Relaxed structures: SnF4

Biaxial strain was applied to SnF4 in the (001) plane. Positive strain is tensile. The atoms and the rest of the lattice relaxed, so that the only stress is the imposed one.

SnF4 (I4/mmm), relaxed in LDA (GPAW):
{"group": "I4/mmm", "cell": {"a": 4.027, "c": 7.512}, "sites": [["F", "4c", 0, 0.5, 0], ["F", "4e", 0, 0, 0.2493], ["Sn", "2a", 0, 0, 0]]}

SnF4 (I4/mmm), -1.6% biaxial strain in the (001) plane, relaxed in r2SCAN+D3(BJ) (VASP) (doubtful):
{"group": "I4/mmm", "cell": {"a": 4.007, "c": 7.708}, "sites": [["F", "4c", 0, 0.5, 0], ["F", "4e", 0, 0, 0.2469], ["Sn", "2a", 0, 0, 0]]}

SnF4 (I4/mmm), -1.6% biaxial strain in the (001) plane, relaxed in rev-vdW-DF2 (VASP):
{"group": "I4/mmm", "cell": {"a": 4.058, "c": 7.863}, "sites": [["F", "4c", 0, 0.5, 0], ["F", "4e", 0, 0, 0.2435], ["Sn", "2a", 0, 0, 0]]}

SnF4 (I4/mmm), -1.6% biaxial strain in the (001) plane, relaxed in LDA (GPAW):
{"group": "I4/mmm", "cell": {"a": 3.962, "c": 7.531}, "sites": [["F", "4c", 0, 0.5, 0], ["F", "4e", 0, 0, 0.2493], ["Sn", "2a", 0, 0, 0]]}

SnF4 (I4/mmm), -0.8% biaxial strain in the (001) plane, relaxed in r2SCAN+D3(BJ) (VASP) (doubtful):
{"group": "I4/mmm", "cell": {"a": 4.04, "c": 7.706}, "sites": [["F", "4c", 0, 0.5, 0], ["F", "4e", 0, 0, 0.2467], ["Sn", "2a", 0, 0, 0]]}

SnF4 (I4/mmm), -0.8% biaxial strain in the (001) plane, relaxed in rev-vdW-DF2 (VASP):
{"group": "I4/mmm", "cell": {"a": 4.091, "c": 7.862}, "sites": [["F", "4c", 0, 0.5, 0], ["F", "4e", 0, 0, 0.2433], ["Sn", "2a", 0, 0, 0]]}

SnF4 (I4/mmm), -0.8% biaxial strain in the (001) plane, relaxed in LDA (GPAW):
{"group": "I4/mmm", "cell": {"a": 3.994, "c": 7.522}, "sites": [["F", "4c", 0, 0.5, 0], ["F", "4e", 0, 0, 0.2492], ["Sn", "2a", 0, 0, 0]]}

SnF4 (I4/mmm), +0.8% biaxial strain in the (001) plane, relaxed in r2SCAN+D3(BJ) (VASP) (doubtful):
{"group": "I4/mmm", "cell": {"a": 4.105, "c": 7.697}, "sites": [["F", "4c", 0, 0.5, 0], ["F", "4e", 0, 0, 0.2465], ["Sn", "2a", 0, 0, 0]]}

SnF4 (I4/mmm), +0.8% biaxial strain in the (001) plane, relaxed in rev-vdW-DF2 (VASP):
{"group": "I4/mmm", "cell": {"a": 4.157, "c": 7.855}, "sites": [["F", "4c", 0, 0.5, 0], ["F", "4e", 0, 0, 0.2431], ["Sn", "2a", 0, 0, 0]]}

SnF4 (I4/mmm), +0.8% biaxial strain in the (001) plane, relaxed in LDA (GPAW):
{"group": "I4/mmm", "cell": {"a": 4.059, "c": 7.501}, "sites": [["F", "4c", 0, 0.5, 0], ["F", "4e", 0, 0, 0.2494], ["Sn", "2a", 0, 0, 0]]}

SnF4 (I4/mmm), +1.6% biaxial strain in the (001) plane, relaxed in r2SCAN+D3(BJ) (VASP) (doubtful):
{"group": "I4/mmm", "cell": {"a": 4.137, "c": 7.691}, "sites": [["F", "4c", 0, 0.5, 0], ["F", "4e", 0, 0, 0.2464], ["Sn", "2a", 0, 0, 0]]}

SnF4 (I4/mmm), +1.6% biaxial strain in the (001) plane, relaxed in rev-vdW-DF2 (VASP):
{"group": "I4/mmm", "cell": {"a": 4.19, "c": 7.851}, "sites": [["F", "4c", 0, 0.5, 0], ["F", "4e", 0, 0, 0.243], ["Sn", "2a", 0, 0, 0]]}

SnF4 (I4/mmm), +1.6% biaxial strain in the (001) plane, relaxed in LDA (GPAW):
{"group": "I4/mmm", "cell": {"a": 4.091, "c": 7.49}, "sites": [["F", "4c", 0, 0.5, 0], ["F", "4e", 0, 0, 0.2495], ["Sn", "2a", 0, 0, 0]]}

SnF4 (I4/mmm), +1.6% biaxial strain in the (001) plane, other dimensions held, relaxed in r2SCAN+D3(BJ) (VASP) (doubtful):
{"group": "I4/mmm", "cell": {"a": 4.137, "c": 7.702}, "sites": [["F", "4c", 0, 0.5, 0], ["F", "4e", 0, 0, 0.2461], ["Sn", "2a", 0, 0, 0]]}

SnF4 (I4/mmm), +1.6% biaxial strain in the (001) plane, other dimensions held, relaxed in rev-vdW-DF2 (VASP):
{"group": "I4/mmm", "cell": {"a": 4.19, "c": 7.859}, "sites": [["F", "4c", 0, 0.5, 0], ["F", "4e", 0, 0, 0.2428], ["Sn", "2a", 0, 0, 0]]}

SnF4 (I4/mmm), +1.6% biaxial strain in the (001) plane, other dimensions held, relaxed in LDA (GPAW):
{"group": "I4/mmm", "cell": {"a": 4.091, "c": 7.513}, "sites": [["F", "4c", 0, 0.5, 0], ["F", "4e", 0, 0, 0.2487], ["Sn", "2a", 0, 0, 0]]}
